Zr4CoPt (P4/mcc)

The starting structure is a calculated one from the Alexandria database (agm005877954).

Method
Our DFT code relaxed the cell in r2SCAN, with our DFT code's soft PAW datasets, plane waves to 500 eV, Gaussian smearing of 0.1 eV. That geometry also served for the hybrid HSE06 (our DFT code). A copy was also relaxed with PBEsol (our DFT code) and the machine-learned potential PET-OMat-S.

Computing times, on virtual CPUs of a shared AMD EPYC server
Method | k-points | One run
r2SCAN (our DFT code) | 5×5×6 | 69 s on 1 CPU
r2SCAN (VASP) | 5×5×6 | not given
PBEsol (our DFT code) | 5×5×6 | 40 s on 1 CPU
v2-sregTM (VASP) | 5×5×6 | not given
r2SCAN (our DFT code, second run) | 5×5×6 | 61 s on 1 CPU
HSE03 (our DFT code) | 5×5×6 | 66 s on 8 CPUs
HSE06 (our DFT code) | 5×5×6 | 68 s on 8 CPUs
PET-OMat-S | n/a | under 1 s on 1 CPU
One run is the wall time to compute the 12-atom cell from scratch, at fixed geometry with those k-points, plus any analysis of its bands, orbitals and charges, which differs between methods.

The properties listed below are for a state with no moment on Co. HSE06 tends to make a metal's bands too wide and its moments too large, so a GGA is often nearer to measurement. The density of states is a broadened average over interpolated bands, and can be 20% or more from the value at the Fermi level itself.

Structure
Tetragonal, P4/mcc (No. 124), with a = 6.484 Å, c = 5.507 Å
Co 2a (0, 0, 1/4)
Zr 8m (0.155, 0.323, 0)
Pt 2c (1/2, 1/2, 1/4)

Stability
At 0 K, PBEsol finds no imaginary vibration at the zone centre.

Properties
Property | r2SCAN | HSE06 | PBEsol | PET-OMat-S
Formation energy (eV/atom) | −0.509 | n/a | −0.539 | −0.531
Volume per atom (Å³) | 19.29 | n/a | 18.68 | 19.48
Bulk modulus (GPa) | n/a | n/a | 141 | 119
Density of states within 0.4 eV of E_F (states/eV per atom) | 1.09 | 0.84 | 1.16 | n/a
Shear modulus (GPa) | n/a | n/a | 34 | 30
Debye temperature from elasticity (K) | n/a | n/a | 243 | 229
Highest phonon at Γ (cm⁻¹) | n/a | n/a | 220 | 217

It has no band gap in r2SCAN, and the states at the Fermi level are mainly Zr d. It has none in HSE03 or HSE06 either.